Relaxed structures from a DFT study of interstitial Al in Te (P3121)

They can include metastable forms and reference structures, such as a clean host or a free molecule. Learned potentials proposed many of the starting structures, and made any amorphous part.

A periodic cell (AlTe54, atomic moments summing to 0.6 μB), relaxed in r2SCAN+rVV10:
55
Lattice="-13.4167 0 0 -6.7084 -11.6192 0 -6.7084 3.8731 11.8911" pbc="T T T"
Te -11.847 -5.032 0.009
Te -16.186 -4.92 0.013
Te -13.88 -1.127 0.029
Te -7.509 -4.947 0.051
Te -16.739 -7.68 1.87
Te -7.771 -7.739 1.94
Te -5.579 -3.789 1.885
Te -3.299 -0.004 1.95
Te -12.223 -7.727 1.951
Te -14.465 -3.882 2.027
Te -10.049 -3.897 1.964
Te -7.7 0.068 1.965
Te -12.108 -0.005 2.077
Te -18.545 -6.542 3.68
Te -14.051 1.021 3.828
Te -13.998 -6.693 3.901
Te -9.541 -6.708 3.897
Te -16.381 -2.883 3.875
Te -11.833 -2.83 3.904
Te -7.341 -2.807 3.856
Te -5.04 1.05 3.907
Te -9.421 1.22 3.852
Te -13.994 -1.042 5.844
Te -13.972 -8.791 5.935
Te -9.56 -8.832 5.917
Te -16.375 -5.011 5.864
Te -11.823 -4.975 5.904
Te -7.333 -4.931 5.878
Te -5.101 -1.077 5.924
Te -9.496 -0.87 5.912
Te -18.579 -8.862 5.966
Al -11.857 0.201 6.605
Te -21.194 -7.775 7.929
Te -16.733 -7.756 7.914
Te -12.168 -7.71 7.911
Te -18.951 -3.885 7.867
Te -14.532 -3.934 7.866
Te -10.039 -3.897 7.89
Te -16.668 -0.01 7.909
Te -7.495 0.14 8.065
Te -11.9 0.044 9.136
Te -18.491 -6.716 9.838
Te -20.7 -2.877 9.842
Te -16.267 -2.904 9.843
Te -22.968 -6.705 9.861
Te -13.959 -6.736 9.854
Te -11.79 -3.033 9.925
Te -18.432 1.022 9.87
Te -14.363 1.103 10.026
Te -9.073 1.247 10.049
Te -25.234 -5.149 11.882
Te -20.745 -4.988 11.854
Te -16.31 -4.992 11.859
Te -16.357 2.799 11.884
Te -11.846 2.785 11.87

A periodic cell (AlTe54, charge -1), relaxed in r2SCAN+rVV10:
55
Lattice="-13.4167 0 0 -6.7084 -11.6192 0 -6.7084 3.8731 11.8911" pbc="T T T"
Te -12 -5.209 0.034
Te -7.244 -4.885 0.006
Al -11.911 -7.71 0.735
Te -10.138 -3.865 1.886
Te -7.87 -0.078 1.902
Te -12.239 0.023 1.928
Te -16.653 -7.735 1.981
Te -14.449 -3.883 1.993
Te -5.432 -3.802 1.992
Te -3.286 -0.015 1.973
Te -7.489 -7.556 2.153
Te -11.85 -7.798 3.267
Te -18.419 -6.683 3.941
Te -16.225 -2.81 3.931
Te -11.794 -2.815 3.885
Te -7.193 -2.808 3.925
Te -13.983 1.026 3.912
Te -9.535 0.995 3.906
Te -5.044 0.81 4.029
Te -14.302 -6.611 4.118
Te -9.053 -6.435 4.124
Te -16.343 -4.968 5.915
Te -11.869 -4.941 5.945
Te -9.575 -1.08 5.927
Te -18.553 -8.923 5.98
Te -22.936 -8.844 6.005
Te -20.591 -5.018 5.981
Te -18.518 -1.322 5.998
Te -14.041 -1.122 5.951
Te -14.187 -8.794 6.051
Te -16.728 -7.752 7.92
Te -12.25 -7.565 7.873
Te -9.993 -3.809 7.889
Te -14.404 -3.705 7.931
Te -7.711 0.047 7.947
Te -16.787 0.133 7.894
Te -12.199 0.071 7.907
Te -21.209 -7.747 7.968
Te -18.806 -3.933 8.073
Te -18.598 1.275 9.748
Te -23.136 -6.708 9.792
Te -14.027 -6.559 9.768
Te -11.701 -2.747 9.845
Te -16.139 -2.595 9.836
Te -18.523 -6.702 9.863
Te -20.715 -2.958 9.868
Te -13.974 1.098 9.864
Te -9.503 1.081 9.865
Te -16.541 2.654 11.716
Te -7.311 2.834 11.841
Te -20.76 -5.131 11.879
Te -11.787 -4.914 11.866
Te -16.195 -4.733 11.871
Te -22.948 -1.075 11.877
Te -11.792 2.773 11.877

A periodic cell (AlTe54, charge -1), relaxed in r2SCAN+rVV10:
55
Lattice="-13.4167 0 0 -6.7084 -11.6192 0 -6.7084 3.8731 11.8911" pbc="T T T"
Te -9.539 -8.733 0.015
Te -12.04 -5.283 0.014
Te -7.186 -4.936 0.068
Te -4.986 -1.006 0.074
Te -5.02 -4.065 1.797
Te -16.689 -7.785 1.919
Te -12.162 -7.517 1.913
Te -14.402 -3.847 1.933
Te -7.71 -7.661 2.024
Te -12.32 0.058 1.959
Te -3.217 0.135 2.035
Te -7.859 0.209 1.971
Te -9.989 -3.52 2.12
Al -8.542 -1.844 3.515
Te -16.402 -10.231 3.845
Te -14.007 -6.572 3.857
Te -9.482 -6.58 3.936
Te -16.157 -2.837 3.942
Te -12.063 -2.675 3.91
Te -18.399 -6.795 3.955
Te -14.014 1.061 3.982
Te -5 1.18 3.953
Te -6.48 -3.155 4.223
Te -9.671 -0.926 5.726
Te -9.829 -9.071 5.873
Te -14.073 -8.716 5.868
Te -11.923 -4.905 5.899
Te -18.501 -8.897 5.984
Te -14.114 -1.107 5.988
Te -20.885 -5.45 6.058
Te -16.261 -5.024 6.058
Te -18.405 -1.309 6.209
Te -21.339 -7.806 7.915
Te -12.226 -7.604 7.901
Te -18.858 -4.061 7.943
Te -10.072 -3.772 7.852
Te -16.556 -7.621 7.984
Te -14.414 -3.712 8.02
Te -16.72 0.119 8.028
Te -12.152 0.121 8.038
Te -7.648 0.195 7.965
Te -23.198 -6.764 9.795
Te -14.015 -6.573 9.843
Te -20.85 -2.992 9.752
Te -11.81 -2.751 9.848
Te -9.5 1.284 9.806
Te -18.415 -6.569 9.865
Te -16.257 -2.659 9.93
Te -18.666 1.008 9.921
Te -13.843 1.112 9.992
Te -20.965 -5.03 11.62
Te -16.633 2.613 11.716
Te -9.606 -1.189 11.827
Te -11.944 -5.106 11.851
Te -7.471 2.685 11.851

A periodic cell (AlTe54, charge -2, atomic moments summing to 0.6 μB), relaxed in r2SCAN+rVV10:
55
Lattice="-13.4167 0 0 -6.7084 -11.6192 0 -6.7084 3.8731 11.8911" pbc="T T T"
Te -16.236 -5.01 0.005
Te -9.996 -1.811 0.022
Te -14.073 -1.127 0.015
Te -9.457 -8.801 0.13
Te -7.193 -5.113 0.117
Te -5.061 -1.234 0.12
Te -7.75 0.07 1.905
Te -3.133 0.113 1.925
Te -12.104 -7.688 1.966
Te -16.433 -7.415 2.016
Te -9.943 -3.931 2.003
Te -14.251 -3.642 2.022
Te -5.3 -3.625 2.012
Te -12.119 0.169 1.986
Te -7.489 -7.667 2.197
Te -14.022 -6.698 3.836
Te -18.307 -6.393 3.844
Te -7.177 -2.535 3.823
Te -9.547 0.999 3.824
Te -4.988 1.196 3.811
Te -11.744 -2.915 3.921
Te -16.045 -2.655 3.938
Te -13.895 1.089 3.941
Te -9.267 -6.663 4.154
Te -9.929 -9.323 5.848
Te -5.365 -1.352 5.823
Te -14.267 -9.154 5.921
Te -12.017 -5.314 5.887
Te -16.176 -4.896 5.913
Te -9.74 -1.477 5.935
Te -13.956 -1.135 5.989
Te -18.358 -8.769 6.083
Te -20.656 -5.179 6.08
Al -19.818 -7.161 7.562
Te -16.317 -7.546 7.926
Te -12.238 -7.487 7.948
Te -18.849 -3.613 7.874
Te -9.87 -3.623 7.931
Te -16.837 -0.098 7.906
Te -7.676 0.245 7.905
Te -14.309 -3.714 7.985
Te -12.114 0.059 8.028
Te -21.929 -8.321 8.342
Te -18.376 -6.602 9.714
Te -20.713 -2.717 9.839
Te -18.529 1.04 9.841
Te -14.098 -6.549 9.874
Te -11.718 -2.654 9.872
Te -9.467 1.127 9.877
Te -16.057 -2.749 9.992
Te -13.933 0.886 10.036
Te -23.348 -6.428 10.143
Te -21.171 -5.532 11.839
Te -11.876 -4.868 11.833
Te -18.858 -1.678 11.867

A periodic cell (AlTe54, charge -2, atomic moments summing to 0.6 μB), relaxed in r2SCAN+rVV10:
55
Lattice="-13.4167 0 0 -6.7084 -11.6192 0 -6.7084 3.8731 11.8911" pbc="T T T"
Te -9.453 -8.811 0.013
Te -11.84 -5.144 0.038
Te -9.836 -1.181 0.034
Te -4.923 -0.944 0
Te -18.586 -9.062 0.062
Te -16.283 -5.141 0.076
Te -13.957 -1.346 0.141
Te -16.681 -7.799 1.859
Te -12.236 -7.831 1.943
Te -5.495 -3.744 1.906
Te -7.86 0.047 1.945
Te -7.617 -7.77 1.964
Te -14.496 -4.019 2.029
Te -10.026 -4.021 1.956
Te -3.117 0.047 2.021
Te -12.129 -0.148 2.141
Te -18.413 -6.695 3.809
Te -9.495 -6.694 3.833
Te -13.97 -6.79 3.914
Te -16.355 -2.918 3.859
Te -11.809 -2.921 3.91
Te -7.289 -2.814 3.857
Te -9.505 1.144 3.893
Te -4.975 1.066 3.899
Te -13.874 0.832 4.109
Te -9.578 -8.821 5.92
Te -11.869 -5.19 5.906
Te -16.322 -5.044 5.886
Te -7.324 -4.987 5.88
Te -18.465 -1.086 5.938
Te -14.043 -8.997 5.97
Te -18.466 -8.674 5.961
Te -14.004 -1.457 6.016
Te -9.594 -1.211 6.077
Al -11.862 -1.096 7.467
Te -12.234 -7.776 7.949
Te -21.36 -7.602 7.948
Te -16.507 -7.53 7.912
Te -9.985 -4.061 7.876
Te -14.457 -3.966 7.906
Te -18.958 -3.879 7.866
Te -16.713 0.023 7.946
Te -7.656 0.044 8.076
Te -12.076 1.223 8.488
Te -11.743 -2.661 9.59
Te -18.338 -6.615 9.841
Te -20.698 -2.878 9.846
Te -16.201 -2.856 9.846
Te -23.191 -6.509 9.879
Te -18.517 1.04 9.912
Te -13.905 -6.724 9.96
Te -9.175 1.161 10.089
Te -14.432 1.417 10.111
Te -13.991 -0.895 11.796
Te -20.81 -5.102 11.853

A periodic cell (AlTe54, charge +3), relaxed in r2SCAN+rVV10:
55
Lattice="-13.4167 0 0 -6.7084 -11.6192 0 -6.7084 3.8731 11.8911" pbc="T T T"
Te -18.528 -8.863 0.037
Te -13.989 -8.769 0.018
Te -9.564 -8.785 0.017
Te -9.52 -1.294 0.008
Te -7.539 -0.205 1.799
Te -5.486 -3.911 1.947
Te -12.345 -0.042 1.932
Te -12.137 -7.71 1.986
Te -7.792 -7.721 1.996
Te -9.97 -3.911 2
Te -14.422 -3.781 1.968
Te -3.26 0.025 1.988
Te -16.731 -7.583 2.082
Te -9.63 0.306 3.767
Te -9.542 -6.692 3.95
Te -13.882 -6.551 3.903
Te -18.578 -6.324 3.919
Te -7.247 -2.885 3.936
Te -16.225 -2.741 3.909
Te -13.996 1.047 3.937
Te -5.042 1.007 3.923
Te -11.766 -2.92 3.972
Al -16.187 -8.839 4.451
Te -13.936 -8.703 5.886
Te -20.697 -4.958 5.944
Te -16.217 -4.806 5.946
Te -18.474 -1.093 5.948
Te -14.044 -1.099 5.932
Te -22.999 -8.841 5.966
Te -18.349 -8.548 5.955
Te -11.775 -4.976 6.001
Te -9.516 -1.442 6.147
Te -21.256 -7.791 7.934
Te -18.87 -3.851 7.946
Te -14.43 -3.794 7.946
Te -12.252 -0.05 7.895
Te -16.67 -0.015 7.925
Te -7.722 -0.014 7.886
Te -16.617 -7.556 8.044
Te -9.963 -3.888 8.036
Te -12.049 -7.579 8.168
Te -9.528 1.04 9.803
Te -23.02 -6.821 9.93
Te -18.504 -6.57 9.881
Te -20.674 -2.825 9.896
Te -16.243 -2.776 9.874
Te -18.452 1.013 9.887
Te -13.993 0.99 9.852
Te -13.951 -6.577 9.969
Te -11.776 -2.838 9.961
Te -9.5 -0.951 11.833
Te -7.402 2.814 11.842
Te -18.488 -1.083 11.879
Te -14.058 -1.135 11.854
Te -11.795 2.862 11.88

A periodic cell (AlTe54, charge +1), relaxed in r2SCAN+rVV10:
55
Lattice="-13.4167 0 0 -6.7084 -11.6192 0 -6.7084 3.8731 11.8911" pbc="T T T"
Te -13.973 -8.774 0.042
Te -9.54 -8.758 0.021
Te -9.419 -1.159 0.004
Te -5.068 -0.964 -0.001
Te -7.41 -0.15 1.88
Te -12.408 -0.053 1.88
Te -12.104 -7.657 2.017
Te -7.771 -7.679 2.034
Te -9.995 -3.872 2.03
Te -5.456 -3.879 1.971
Te -14.396 -3.746 1.963
Te -3.205 0.087 2.016
Te -16.789 -7.632 2.082
Te -9.715 0.042 3.69
Te -13.854 -6.518 3.938
Te -16.196 -2.764 3.921
Te -14.042 1.055 3.902
Te -5.024 1.086 3.944
Te -9.521 -6.673 4.015
Te -18.598 -6.39 3.969
Te -11.823 -3.058 4.027
Te -7.199 -2.897 3.968
Al -16.418 -9.098 4.297
Te -14.257 -8.743 5.674
Te -18.513 -8.622 5.886
Te -14.076 -1.085 5.936
Te -23.009 -8.785 6.013
Te -20.679 -4.967 5.995
Te -16.225 -4.834 5.957
Te -18.473 -1.048 5.96
Te -11.828 -5.208 6.064
Te -9.574 -1.574 6.196
Te -12.273 0.003 7.882
Te -7.749 -0.022 7.863
Te -16.672 0.073 7.94
Te -21.089 -7.706 8.039
Te -12.028 -7.677 8.033
Te -16.575 -7.58 8.007
Te -18.807 -3.8 7.988
Te -14.398 -3.772 7.953
Te -9.929 -3.923 8.096
Te -13.952 -6.625 9.798
Te -9.562 1.025 9.779
Te -18.398 -6.55 9.898
Te -20.593 -2.792 9.938
Te -16.194 -2.738 9.9
Te -18.449 1.139 9.866
Te -13.988 1.052 9.87
Te -22.749 -6.707 10.012
Te -11.807 -2.862 9.957
Te -11.913 -5.027 11.836
Te -9.508 -0.926 11.831
Te -7.473 2.857 11.769
Te -14.049 -1.093 11.87
Te -18.471 -1.034 11.878

A periodic cell (AlTe54, atomic moments summing to 0.6 μB), relaxed in r2SCAN+rVV10:
55
Lattice="-13.4167 0 0 -6.7084 -11.6192 0 -6.7084 3.8731 11.8911" pbc="T T T"
Te -5.087 -8.796 0.006
Te -11.889 -4.998 0.033
Te -7.255 -4.909 0.008
Al -11.871 -7.554 0.666
Te -7.823 -0.056 1.938
Te -12.238 0.013 1.946
Te -16.648 -7.737 1.997
Te -14.478 -3.886 2.002
Te -10.04 -3.879 1.977
Te -5.453 -3.824 1.985
Te -3.34 -0.013 1.964
Te -7.49 -7.576 2.154
Te -11.892 -7.729 3.197
Te -18.422 -6.697 3.947
Te -7.247 -2.857 3.928
Te -16.252 -2.822 3.932
Te -11.783 -2.833 3.911
Te -13.988 1.02 3.919
Te -9.552 0.975 3.919
Te -5.096 0.832 4.006
Te -14.333 -6.643 4.124
Te -9.08 -6.471 4.126
Te -11.852 -4.953 5.947
Te -16.346 -4.946 5.949
Te -14.026 -1.093 5.926
Te -9.597 -1.112 5.935
Te -18.542 -8.881 5.976
Te -22.909 -8.776 5.98
Te -14.203 -8.824 6.033
Te -20.592 -5 5.99
Te -18.531 -1.285 5.964
Te -16.74 0.077 7.829
Te -16.75 -7.75 7.937
Te -12.267 -7.655 7.869
Te -10.002 -3.871 7.914
Te -14.397 -3.796 7.935
Te -12.209 0.039 7.914
Te -7.761 0.014 7.912
Te -21.18 -7.747 7.989
Te -18.815 -3.881 8.048
Te -18.54 1.203 9.648
Te -23.095 -6.753 9.841
Te -14.037 -6.671 9.839
Te -20.752 -2.859 9.798
Te -16.119 -2.65 9.822
Te -18.549 -6.688 9.867
Te -11.734 -2.808 9.873
Te -13.988 1.06 9.864
Te -9.532 1.051 9.865
Te -20.719 -4.933 11.813
Te -16.385 2.732 11.832
Te -7.329 2.83 11.849
Te -16.205 -4.73 11.873
Te -22.969 -1.077 11.881
Te -11.824 2.78 11.865

A periodic cell (AlTe117, charge -1), relaxed in r2SCAN+rVV10:
118
Lattice="11.1806 11.6192 5.9455 -11.1806 11.6192 -5.9455 -6.7084 11.6192 11.8911" pbc="T T T"
Te -10.016 11.598 -3.957
Te -9.591 16.658 -2.056
Te -5.069 8.739 -1.976
Te -7.274 12.598 -2.01
Te -5.075 16.518 -1.986
Te -5.049 6.68 0.016
Te -0.637 6.705 -0.004
Te -7.325 10.548 0.018
Te -2.847 10.654 -0.03
Te -5.031 14.435 -0.004
Te -0.695 14.431 0.03
Te -7.294 18.285 0.035
Te -2.858 18.343 -0.013
Te -0.62 22.205 0.008
Te -9.465 14.554 0.084
Te -11.803 18.17 0.084
Al -11.799 15.687 0.872
Te -1.062 3.841 1.903
Te -1.078 11.862 1.881
Te -3.223 15.551 1.949
Te 3.371 3.874 1.981
Te -3.212 7.788 1.981
Te 1.094 7.752 2.016
Te 3.376 11.535 1.991
Te -5.522 11.588 1.974
Te 1.079 15.52 2.029
Te -14.504 19.283 1.995
Te -10.007 19.284 1.998
Te 3.305 19.339 1.959
Te -5.507 19.361 1.99
Te -1.123 19.419 2.005
Te -3.376 23.236 1.997
Te -7.469 15.548 2.074
Te -11.974 15.541 3.412
Te -0.714 9.059 3.73
Te -2.836 4.931 3.848
Te -5.057 8.761 3.946
Te 1.589 12.647 3.936
Te -2.864 12.807 3.884
Te -5.218 24.242 3.931
Te 3.847 8.732 3.985
Te -7.258 12.644 3.977
Te 6.072 12.613 3.955
Te 3.781 16.504 3.998
Te -4.982 16.581 3.957
Te -0.686 16.589 3.992
Te -11.775 20.325 3.965
Te -7.289 20.403 3.972
Te 1.59 20.419 3.961
Te -2.892 20.466 4.006
Te -0.624 24.314 3.957
Te -9.018 16.695 4.096
Te -2.812 10.601 5.835
Te -2.716 26.13 5.834
Te 1.503 10.475 5.851
Te 6.08 10.525 5.937
Te -0.642 14.44 5.95
Te 8.317 14.399 5.91
Te -14.02 22.153 5.919
Te -9.569 22.167 5.917
Te -7.36 26.054 5.932
Te 3.793 14.384 5.957
Te -9.364 14.542 6
Te -5.028 14.466 5.965
Te -11.735 18.304 5.982
Te 1.608 18.331 5.952
Te -7.14 18.353 6.025
Te -2.838 18.387 6.011
Te -5.092 22.233 5.968
Te -0.625 22.239 5.977
Te 3.33 11.505 7.865
Te -5.487 11.597 7.91
Te -1.046 11.57 7.855
Te 5.603 15.433 7.903
Te -3.25 15.497 7.944
Te 1.163 15.451 7.926
Te -9.965 19.345 7.95
Te 3.443 19.361 7.907
Te -12.224 23.175 7.9
Te -7.768 23.238 7.882
Te -10.002 27.083 7.897
Te -5.58 27.09 7.93
Te -7.651 15.531 7.997
Te -1.01 19.367 7.99
Te 1.117 23.21 8.009
Te -3.294 23.263 7.952
Te -5.424 19.457 8.06
Te -9.561 24.309 9.847
Te -2.808 12.609 9.87
Te 1.585 12.594 9.852
Te -7.262 12.66 9.89
Te -9.553 16.512 9.905
Te -5.035 16.546 9.93
Te -0.601 16.494 9.92
Te 3.844 16.515 9.87
Te -7.328 20.442 9.923
Te 1.659 20.375 9.912
Te -5.131 24.235 9.912
Te -7.386 28.182 9.861
Te -5.12 32.058 9.865
Te -2.738 20.38 10.011
Te -0.633 24.064 10.081
Te -3.292 28.169 10.177
Te -5.072 14.411 11.885
Te -0.617 14.39 11.89
Te 1.655 18.293 11.894
Te 6.099 18.291 11.873
Te -5.126 22.146 11.896
Te 3.868 22.172 11.896
Te -5.317 29.993 11.904
Te -2.832 18.23 11.96
Te -0.595 21.931 12.001
Te -3.1 25.995 12.058
Te 3.419 19.416 13.853
Te 1.161 23.237 13.87
Te -1.208 27.057 13.9
Te -1.064 19.223 13.959
Te 1.631 20.45 15.824

A periodic cell (AlTe117, charge -3), relaxed in r2SCAN+rVV10:
118
Lattice="11.1806 11.6192 5.9455 -11.1806 11.6192 -5.9455 -6.7084 11.6192 11.8911" pbc="T T T"
Te -10.026 11.567 -3.946
Te -7.218 12.925 -2.442
Te -5.264 8.87 -1.869
Te -4.66 16.514 -1.828
Te -10.012 16.672 -1.743
Te -5.128 6.65 0.049
Te -2.889 10.506 0.017
Te -9.616 14.416 -0.002
Te -0.62 14.365 0.034
Te -7.18 18.382 -0.015
Te -0.666 6.697 0.066
Te -7.364 10.463 0.064
Te -5.014 14.354 0.071
Te -2.728 18.206 0.074
Te -12.062 18.415 0.087
Te -0.694 22.121 0.063
Te 3.419 11.601 1.94
Te -1.06 3.919 1.99
Te -3.377 7.767 2.002
Te -5.589 11.544 1.98
Te -1.104 11.619 1.995
Te 1.157 15.435 1.992
Te -12.251 15.491 1.966
Te -7.829 15.483 1.971
Te -10.106 19.33 1.968
Te -5.46 19.326 2.012
Te -14.574 19.369 2.018
Te -3.269 23.227 2.01
Te 0.974 7.862 2.073
Te -3.278 15.437 2.063
Te 3.386 19.329 2.051
Te -0.994 19.412 2.062
Te 3.489 5.214 2.664
Te -2.898 4.94 3.937
Te 3.98 8.868 3.949
Te 1.635 12.621 3.947
Te -0.574 24.302 3.942
Te -5.161 8.826 3.959
Te -0.813 8.948 3.992
Te -7.347 12.626 3.968
Te 6.075 12.643 3.961
Te -2.888 12.687 3.987
Te -9.572 16.537 3.974
Te -5.078 16.516 4.023
Te -0.603 16.537 3.957
Te 3.844 16.485 3.986
Te -7.295 20.343 3.97
Te -11.824 20.398 3.974
Te -2.825 20.438 3.989
Te -5.101 24.278 3.967
Te 1.672 20.416 4.067
Te 1.637 10.526 5.929
Te -14.014 22.064 5.94
Te -7.3 26.007 5.942
Te -2.832 26.047 5.931
Te -2.929 10.602 5.995
Te 6.117 10.551 5.981
Te -9.548 14.444 5.97
Te -5.084 14.412 6.012
Te -0.651 14.398 5.971
Te 3.842 14.369 5.974
Te 8.325 14.456 5.97
Te 1.643 18.209 6.015
Te -11.813 18.276 6.01
Te -7.291 18.264 6
Te -2.797 18.327 5.956
Te -9.511 22.036 5.959
Te -0.598 22.097 6.03
Te -5.053 22.189 5.964
Al -14.022 26.203 7.431
Te 3.416 11.55 7.92
Te -1.062 11.558 7.939
Te 5.63 15.4 7.931
Te -0.955 19.475 7.865
Te -12.157 22.996 7.884
Te -7.744 23.148 7.913
Te 1.307 23.143 7.886
Te -3.256 23.303 7.894
Te -5.492 27.059 7.906
Te -5.656 11.581 7.988
Te -7.786 15.49 7.967
Te -3.252 15.479 7.973
Te 1.051 15.459 7.972
Te 3.426 19.177 7.992
Te -10.105 19.343 8
Te -5.508 19.305 7.971
Te -9.785 27.049 8.037
Te -0.711 16.763 9.747
Te -2.77 20.524 9.802
Te -7.503 12.59 9.917
Te -2.834 12.618 9.923
Te 1.62 12.56 9.89
Te 3.828 16.518 9.895
Te -9.599 16.564 9.918
Te 1.645 20.343 9.902
Te -7.323 20.369 9.915
Te -9.527 24.194 9.898
Te -5.072 24.295 9.869
Te -0.517 24.296 9.85
Te -7.239 28.109 9.89
Te -2.853 28.148 9.904
Te -4.989 16.434 10.012
Te -5.181 32.017 9.966
Te -2.792 18.517 11.847
Te -4.979 14.232 11.888
Te 1.591 18.23 11.898
Te 6.041 18.296 11.903
Te 3.801 22.136 11.904
Te -5.104 22.187 11.871
Te -0.581 22.227 11.856
Te -2.844 26.038 11.883
Te -5.105 29.905 11.949
Te -0.539 14.42 12.056
Te -0.922 19.517 13.826
Te 3.402 19.311 13.873
Te 1.188 23.219 13.898
Te -1.078 27.05 13.89
Te 1.651 20.325 15.884

A periodic cell (AlTe117, charge -2, atomic moments summing to 0.6 μB), relaxed in r2SCAN+rVV10:
118
Lattice="11.1806 11.6192 5.9455 -11.1806 11.6192 -5.9455 -6.7084 11.6192 11.8911" pbc="T T T"
Te -10.015 11.572 -3.965
Te -7.217 12.931 -2.448
Te -5.253 8.875 -1.864
Te -4.649 16.536 -1.807
Te -9.996 16.688 -1.76
Te -5.13 6.67 0.043
Te -0.646 6.733 0.044
Te -2.881 10.521 0.009
Te -0.605 14.409 0.021
Te -9.576 14.486 -0.009
Te -7.192 18.422 -0.024
Te -0.69 22.133 0.042
Te -7.364 10.464 0.053
Te -5.018 14.381 0.072
Te -2.712 18.24 0.077
Te -12.036 18.448 0.081
Te 3.417 11.628 1.939
Te -1.065 3.892 1.983
Te -3.361 7.765 1.997
Te -5.593 11.584 1.956
Te -1.103 11.631 1.989
Te -12.243 15.526 1.97
Te -7.807 15.517 1.979
Te 1.168 15.464 1.991
Te 3.401 19.344 2.048
Te -14.564 19.379 2.004
Te -10.084 19.36 1.968
Te -5.462 19.354 2.003
Te -3.282 23.243 2.004
Te 1.003 7.892 2.053
Te -3.278 15.456 2.069
Te -0.978 19.428 2.079
Te 3.512 5.22 2.658
Te -2.892 4.938 3.936
Te 3.951 8.904 3.947
Te 1.632 12.65 3.944
Te -0.569 24.276 3.95
Te -5.143 8.829 3.954
Te -0.79 8.938 3.995
Te -7.35 12.65 3.956
Te -2.885 12.686 3.978
Te 6.075 12.665 3.956
Te -5.086 16.518 4.027
Te -0.609 16.548 3.96
Te 3.836 16.513 3.979
Te -9.568 16.556 3.981
Te -11.819 20.408 3.968
Te -7.298 20.358 3.971
Te -2.832 20.432 3.987
Te -5.106 24.292 3.969
Te 1.696 20.428 4.062
Te 1.632 10.562 5.926
Te -0.659 14.417 5.946
Te -14.025 22.076 5.929
Te -7.296 26.04 5.943
Te -2.834 26.096 5.922
Te -2.918 10.62 5.982
Te 6.111 10.59 5.965
Te -5.102 14.424 6.003
Te 3.837 14.407 5.965
Te -9.552 14.472 5.965
Te 8.312 14.473 5.963
Te 1.642 18.233 6.007
Te -11.804 18.321 5.994
Te -7.287 18.295 5.998
Te -2.805 18.347 5.957
Te -9.5 22.08 5.959
Te -5.06 22.222 5.963
Te -0.575 22.163 5.988
Al -14.044 26.205 7.421
Te -1.069 11.577 7.934
Te 3.424 11.562 7.919
Te 5.617 15.431 7.926
Te 1.067 15.46 7.949
Te -0.975 19.454 7.878
Te -12.163 23.022 7.865
Te -7.734 23.169 7.925
Te 1.308 23.177 7.885
Te -3.26 23.34 7.892
Te -5.482 27.096 7.895
Te -5.644 11.586 7.965
Te -7.782 15.493 7.965
Te -3.278 15.472 7.967
Te 3.425 19.192 7.982
Te -5.5 19.337 7.97
Te -10.095 19.375 8.002
Te -9.776 27.061 8.061
Te -0.695 16.705 9.782
Te -2.78 20.529 9.8
Te -0.53 24.311 9.842
Te -7.495 12.576 9.907
Te -2.862 12.597 9.917
Te 1.627 12.567 9.898
Te 3.811 16.538 9.888
Te -9.592 16.571 9.919
Te 1.634 20.344 9.908
Te -7.321 20.396 9.909
Te -9.535 24.205 9.905
Te -5.065 24.317 9.872
Te -7.23 28.127 9.89
Te -2.852 28.171 9.897
Te -5.004 16.442 10.006
Te -5.17 32.017 9.951
Te -0.597 22.248 11.84
Te -5.003 14.239 11.888
Te 1.596 18.264 11.901
Te 6.047 18.333 11.878
Te -2.819 18.537 11.859
Te -5.103 22.226 11.868
Te 3.802 22.174 11.883
Te -2.84 26.07 11.877
Te -5.091 29.93 11.938
Te -0.549 14.492 12.035
Te -0.952 19.56 13.825
Te 3.414 19.319 13.87
Te 1.176 23.226 13.883
Te -1.077 27.089 13.882
Te 1.653 20.323 15.887
